Relaxed structures: CsMgF3

In CsMgF3, every Cs atom was replaced by Na, K or Rb. Each began in the structure of CsMgF3, and the atoms and the lattice relaxed within its symmetry.

RbMgF3 (Pm-3m), held on the lattice of CsMgF3, relaxed in PBEsol (VASP):
{"group": "Pm-3m", "cell": {"a": 4.174}, "sites": [["F", "3c", 0, 0.5, 0.5], ["Mg", "1b", 0.5, 0.5, 0.5], ["Rb", "1a", 0, 0, 0]]}
